Relaxed structures: SrAg2Te2

In SrAg2Te2, every Sr atom was replaced by Ca or Ba. Each began in the structure of SrAg2Te2, and the atoms and the lattice relaxed within its symmetry.

SrAg2Te2 (P-3m1), relaxed in mBEEF (VASP):
{"group": "P-3m1", "cell": {"a": 4.701, "c": 7.714}, "sites": [["Ag", "2d", "1/3", "2/3", 0.3719], ["Sr", "1a", 0, 0, 0], ["Te", "2d", "1/3", "2/3", 0.7463]]}

SrAg2Te2 (P-3m1), relaxed in MS2 (GPAW):
{"group": "P-3m1", "cell": {"a": 4.633, "c": 7.648}, "sites": [["Ag", "2d", "1/3", "2/3", 0.3782], ["Sr", "1a", 0, 0, 0], ["Te", "2d", "1/3", "2/3", 0.7477]]}

SrAg2Te2 (P-3m1), relaxed in WC (SIESTA):
{"group": "P-3m1", "cell": {"a": 4.624, "c": 7.548}, "sites": [["Ag", "2d", "1/3", "2/3", 0.3793], ["Sr", "1a", 0, 0, 0], ["Te", "2d", "1/3", "2/3", 0.7543]]}

CaAg2Te2 (P-3m1), relaxed in HSE06 (our DFT code):
{"group": "P-3m1", "cell": {"a": 4.612, "c": 7.542}, "sites": [["Ag", "2d", "1/3", "2/3", 0.3855], ["Ca", "1a", 0, 0, 0], ["Te", "2d", "1/3", "2/3", 0.7663]]}

CaAg2Te2 (P-3m1), relaxed in PBEsol (our DFT code):
{"group": "P-3m1", "cell": {"a": 4.525, "c": 7.412}, "sites": [["Ag", "2d", "1/3", "2/3", 0.386], ["Ca", "1a", 0, 0, 0], ["Te", "2d", "1/3", "2/3", 0.7656]]}

CaAg2Te2 (P-3m1), relaxed in mBEEF (VASP):
{"group": "P-3m1", "cell": {"a": 4.605, "c": 7.544}, "sites": [["Ag", "2d", "1/3", "2/3", 0.3844], ["Ca", "1a", 0, 0, 0], ["Te", "2d", "1/3", "2/3", 0.761]]}

CaAg2Te2 (P-3m1), relaxed in MS2 (GPAW):
{"group": "P-3m1", "cell": {"a": 4.533, "c": 7.506}, "sites": [["Ag", "2d", "1/3", "2/3", 0.3907], ["Ca", "1a", 0, 0, 0], ["Te", "2d", "1/3", "2/3", 0.7631]]}

CaAg2Te2 (P-3m1), relaxed in WC (SIESTA):
{"group": "P-3m1", "cell": {"a": 4.527, "c": 7.402}, "sites": [["Ag", "2d", "1/3", "2/3", 0.3897], ["Ca", "1a", 0, 0, 0], ["Te", "2d", "1/3", "2/3", 0.7697]]}

BaAg2Te2 (P-3m1), relaxed in PBEsol (our DFT code):
{"group": "P-3m1", "cell": {"a": 4.712, "c": 7.731}, "sites": [["Ag", "2d", "1/3", "2/3", 0.3604], ["Ba", "1a", 0, 0, 0], ["Te", "2d", "1/3", "2/3", 0.7341]]}

BaAg2Te2 (P-3m1), relaxed in r2SCAN (our DFT code):
{"group": "P-3m1", "cell": {"a": 4.795, "c": 7.903}, "sites": [["Ag", "2d", "1/3", "2/3", 0.3649], ["Ba", "1a", 0, 0, 0], ["Te", "2d", "1/3", "2/3", 0.7359]]}

BaAg2Te2 (P-3m1), relaxed in mBEEF (VASP):
{"group": "P-3m1", "cell": {"a": 4.78, "c": 7.937}, "sites": [["Ag", "2d", "1/3", "2/3", 0.3628], ["Ba", "1a", 0, 0, 0], ["Te", "2d", "1/3", "2/3", 0.7325]]}

BaAg2Te2 (P-3m1), relaxed in MS2 (GPAW):
{"group": "P-3m1", "cell": {"a": 4.725, "c": 7.832}, "sites": [["Ag", "2d", "1/3", "2/3", 0.3645], ["Ba", "1a", 0, 0, 0], ["Te", "2d", "1/3", "2/3", 0.7314]]}

BaAg2Te2 (P-3m1), relaxed in WC (SIESTA):
{"group": "P-3m1", "cell": {"a": 4.712, "c": 7.712}, "sites": [["Ag", "2d", "1/3", "2/3", 0.3653], ["Ba", "1a", 0, 0, 0], ["Te", "2d", "1/3", "2/3", 0.7375]]}

CaAg2Te2 (P-3m1), held on the lattice of SrAg2Te2, relaxed in HSE06 (our DFT code):
{"group": "P-3m1", "cell": {"a": 4.713, "c": 7.698}, "sites": [["Ag", "2d", "1/3", "2/3", 0.3858], ["Ca", "1a", 0, 0, 0], ["Te", "2d", "1/3", "2/3", 0.7638]]}

CaAg2Te2 (P-3m1), held on the lattice of SrAg2Te2, relaxed in PBEsol (our DFT code):
{"group": "P-3m1", "cell": {"a": 4.628, "c": 7.544}, "sites": [["Ag", "2d", "1/3", "2/3", 0.3854], ["Ca", "1a", 0, 0, 0], ["Te", "2d", "1/3", "2/3", 0.7623]]}

CaAg2Te2 (P-3m1), held on the lattice of SrAg2Te2, relaxed in r2SCAN (our DFT code):
{"group": "P-3m1", "cell": {"a": 4.695, "c": 7.718}, "sites": [["Ag", "2d", "1/3", "2/3", 0.3925], ["Ca", "1a", 0, 0, 0], ["Te", "2d", "1/3", "2/3", 0.7649]]}

CaAg2Te2 (P-3m1), held on the lattice of SrAg2Te2, relaxed in mBEEF (VASP):
{"group": "P-3m1", "cell": {"a": 4.701, "c": 7.713}, "sites": [["Ag", "2d", "1/3", "2/3", 0.3914], ["Ca", "1a", 0, 0, 0], ["Te", "2d", "1/3", "2/3", 0.7606]]}

CaAg2Te2 (P-3m1), held on the lattice of SrAg2Te2, relaxed in MS2 (GPAW):
{"group": "P-3m1", "cell": {"a": 4.633, "c": 7.648}, "sites": [["Ag", "2d", "1/3", "2/3", 0.3925], ["Ca", "1a", 0, 0, 0], ["Te", "2d", "1/3", "2/3", 0.7608]]}

CaAg2Te2 (P-3m1), held on the lattice of SrAg2Te2, relaxed in WC (SIESTA):
{"group": "P-3m1", "cell": {"a": 4.624, "c": 7.546}, "sites": [["Ag", "2d", "1/3", "2/3", 0.3911], ["Ca", "1a", 0, 0, 0], ["Te", "2d", "1/3", "2/3", 0.7669]]}
